Relaxed structures: MgZn2S2Se

In MgZn2S2Se, every Zn atom was replaced by Cu or Cd. Each began in the structure of MgZn2S2Se, and the atoms and the lattice relaxed within its symmetry.

MgZn2S2Se (I-4m2), relaxed in PBEsol (VASP):
{"group": "I-4m2", "cell": {"a": 3.922, "c": 16.672}, "sites": [["Mg", "2a", 0, 0, 0], ["S", "4f", 0, 0.5, 0.5867], ["Se", "2c", 0, 0.5, 0.25], ["Zn", "4e", 0, 0, 0.3361]]}

MgZn2S2Se (I-4m2), relaxed in WC (SIESTA):
{"group": "I-4m2", "cell": {"a": 3.954, "c": 16.757}, "sites": [["Mg", "2a", 0, 0, 0], ["S", "4f", 0, 0.5, 0.5864], ["Se", "2c", 0, 0.5, 0.25], ["Zn", "4e", 0, 0, 0.3364]]}

MgCu2S2Se (I-4m2), relaxed in WC (SIESTA):
{"group": "I-4m2", "cell": {"a": 3.872, "c": 16.056}, "sites": [["Cu", "4e", 0, 0, 0.3379], ["Mg", "2a", 0, 0, 0], ["S", "4f", 0, 0.5, 0.5927], ["Se", "2c", 0, 0.5, 0.25]]}

MgCd2S2Se (I-4m2), relaxed in PBEsol (VASP):
{"group": "I-4m2", "cell": {"a": 4.16, "c": 17.413}, "sites": [["Cd", "4e", 0, 0, 0.3415], ["Mg", "2a", 0, 0, 0], ["S", "4f", 0, 0.5, 0.5752], ["Se", "2c", 0, 0.5, 0.25]]}

MgCd2S2Se (I-4m2), relaxed in WC (SIESTA):
{"group": "I-4m2", "cell": {"a": 4.171, "c": 17.481}, "sites": [["Cd", "4e", 0, 0, 0.3414], ["Mg", "2a", 0, 0, 0], ["S", "4f", 0, 0.5, 0.5759], ["Se", "2c", 0, 0.5, 0.25]]}

MgCd2S2Se (I-4m2), held on the lattice of MgZn2S2Se, relaxed in PBEsol (VASP):
{"group": "I-4m2", "cell": {"a": 3.923, "c": 16.669}, "sites": [["Cd", "4e", 0, 0, 0.3427], ["Mg", "2a", 0, 0, 0], ["S", "4f", 0, 0.5, 0.5736], ["Se", "2c", 0, 0.5, 0.25]]}

MgCd2S2Se (I-4m2), held on the lattice of MgZn2S2Se, relaxed in WC (SIESTA):
{"group": "I-4m2", "cell": {"a": 3.954, "c": 16.754}, "sites": [["Cd", "4e", 0, 0, 0.3427], ["Mg", "2a", 0, 0, 0], ["S", "4f", 0, 0.5, 0.5742], ["Se", "2c", 0, 0.5, 0.25]]}
